Relaxed structures: VTaO4

One point defect at a time was put into VTaO4: O vacancy (next to 1 Ta and 2 V); V vacancy; Ta vacancy. The perfect cell has 30 atoms. Its lattice was held, and the atoms relaxed.

A neutral O vacancy (next to 1 Ta and 2 V) in VTaO4 (I-4m2), 30-atom cell, spin-polarized, relaxed in r2SCAN:
29
Lattice="-2.7491 5.4981 -4.8144 5.4981 2.7491 -4.8144 2.7491 -5.4981 -4.8144" pbc="T T T"
Ta 5.532 1.382 -12.031
O 4.19 2.785 -11.768
O 5.419 1.34 -10.051
O 2.693 3.937 -10.06
V 1.228 -0.132 -9.725
V 4.27 2.881 -9.725
O 5.541 -1.405 -9.214
O 2.793 6.781 -9.21
O 1.456 0.065 -7.629
O 4.042 2.685 -7.629
O 4.104 -2.775 -7.523
O 1.394 5.524 -7.523
Ta 5.491 -1.382 -7.252
Ta 0.007 4.131 -7.252
Ta 2.749 1.375 -6.952
O 1.375 -2.749 -6.885
O 4.135 -0.011 -6.917
O 1.364 2.76 -6.917
O 2.828 -4.089 -5.237
O 0.056 4.31 -5.246
O 2.749 1.375 -5.112
V 1.375 -2.749 -4.779
V 4.171 -0.107 -4.796
V 1.328 2.856 -4.796
O 2.706 -1.345 -4.4
O -0.044 1.466 -4.395
O 1.375 -2.749 -2.654
Ta -0.034 1.367 -2.402
O 1.309 -0.036 -2.139

A neutral O vacancy (next to 1 Ta and 2 V) in VTaO4 (I-4m2), 30-atom cell, spin-polarized, relaxed in PBEsol:
29
Lattice="-2.7353 5.4706 -4.824 5.4706 2.7353 -4.824 2.7353 -5.4706 -4.824" pbc="T T T"
Ta 5.517 1.39 -12.07
O 4.162 2.763 -11.753
O 5.402 1.322 -10.073
O 2.685 3.932 -10.068
V 1.222 -0.116 -9.729
V 4.248 2.851 -9.729
O 5.513 -1.402 -9.234
O 2.762 6.741 -9.236
O 1.452 0.071 -7.669
O 4.019 2.664 -7.669
O 4.081 -2.759 -7.574
O 1.39 5.494 -7.574
Ta 5.462 -1.381 -7.259
Ta 0.009 4.117 -7.259
Ta 2.735 1.368 -6.963
O 1.368 -2.735 -6.872
O 4.119 -0.016 -6.898
O 1.351 2.751 -6.898
O 2.804 -4.058 -5.249
O 0.05 4.273 -5.244
O 2.735 1.368 -5.102
V 1.368 -2.735 -4.799
V 4.144 -0.106 -4.815
V 1.327 2.841 -4.815
O 2.693 -1.333 -4.41
O -0.027 1.465 -4.412
O 1.368 -2.735 -2.714
Ta -0.046 1.345 -2.422
O 1.309 -0.027 -2.105

A neutral V vacancy in VTaO4 (I-4m2), 30-atom cell, spin-polarized, relaxed in r2SCAN:
{"group": "I-4", "cell": {"a": 8.693, "c": 9.629}, "sites": [["O", "4e", 0, 0, 0.2944], ["O", "4f", 0, 0.5, 0.0355], ["O", "8g", 0.0914, 0.7948, 0.5418], ["O", "8g", 0.0922, 0.3018, 0.7968], ["O", "8g", 0.0985, 0.7944, 0.9751], ["O", "8g", 0.1193, 0.2754, 0.2107], ["Ta", "2b", 0, 0, 0.5], ["Ta", "8g", 0.0905, 0.3037, 0.0182], ["V", "8g", 0.0915, 0.7901, 0.7445]]}

A neutral V vacancy in VTaO4 (I-4m2), 30-atom cell, spin-polarized, relaxed in PBEsol:
{"group": "I-4", "cell": {"a": 8.65, "c": 9.648}, "sites": [["O", "4e", 0, 0, 0.2946], ["O", "4f", 0, 0.5, 0.0383], ["O", "8g", 0.0908, 0.7948, 0.5426], ["O", "8g", 0.0941, 0.3018, 0.7983], ["O", "8g", 0.0985, 0.7939, 0.9727], ["O", "8g", 0.1186, 0.2751, 0.2105], ["Ta", "2b", 0, 0, 0.5], ["Ta", "8g", 0.0917, 0.3038, 0.0169], ["V", "8g", 0.0924, 0.7908, 0.745]]}

A neutral Ta vacancy in VTaO4 (I-4m2), 30-atom cell, spin-polarized, relaxed in r2SCAN:
29
Lattice="-2.7491 5.4981 -4.8144 5.4981 2.7491 -4.8144 2.7491 -5.4981 -4.8144" pbc="T T T"
Ta 5.481 1.334 -12.016
O 4.135 2.787 -11.591
O 6.755 0.058 -11.525
O 5.396 1.481 -9.984
O 2.821 4.113 -9.99
V 1.091 0.182 -9.708
V 4.391 2.996 -9.572
O 2.559 1.152 -9.292
O 5.549 -1.318 -9.216
O 2.756 6.899 -9.209
O 4.066 2.641 -7.897
O 4.273 -2.768 -7.713
O 1.298 -0.001 -7.562
O 1.275 5.546 -7.56
Ta 2.723 1.346 -7.328
Ta 5.474 -1.414 -7.188
Ta -0.025 4.08 -7.171
O 1.454 2.765 -6.976
O 4.089 -0.033 -6.862
O 2.761 1.43 -5.279
O 0.192 3.924 -5.188
O 2.698 -4.136 -4.916
V 1.397 -2.745 -4.884
V 4.063 0.003 -4.799
O 0.071 1.36 -4.723
V 1.483 2.79 -4.723
O 2.712 -1.363 -4.393
O 1.383 -2.753 -2.753
O 1.363 -0.173 -1.775

A neutral Ta vacancy in VTaO4 (I-4m2), 30-atom cell, spin-polarized, relaxed in PBEsol:
29
Lattice="-2.7353 5.4706 -4.824 5.4706 2.7353 -4.824 2.7353 -5.4706 -4.824" pbc="T T T"
Ta 5.475 1.333 -12.026
O 4.114 2.765 -11.642
O 6.752 0.035 -11.507
O 5.393 1.457 -10.011
O 2.78 4.099 -10.034
V 1.112 0.169 -9.717
V 4.326 2.96 -9.595
O 2.561 1.199 -9.301
O 5.535 -1.295 -9.246
O 2.727 6.835 -9.23
O 4.057 2.648 -7.877
O 4.213 -2.739 -7.755
O 1.324 -0.034 -7.604
O 1.298 5.5 -7.627
Ta 2.728 1.37 -7.34
Ta 5.455 -1.404 -7.239
Ta -0.035 4.091 -7.151
O 1.424 2.729 -6.936
O 4.078 -0.024 -6.832
O 2.753 1.391 -5.272
O 0.163 3.959 -5.211
O 2.674 -4.096 -4.891
V 1.416 -2.763 -4.888
V 4.049 -0.005 -4.825
O 0.076 1.375 -4.745
V 1.393 2.669 -4.73
O 2.714 -1.364 -4.414
O 1.363 -2.71 -2.774
O 1.352 -0.115 -1.794
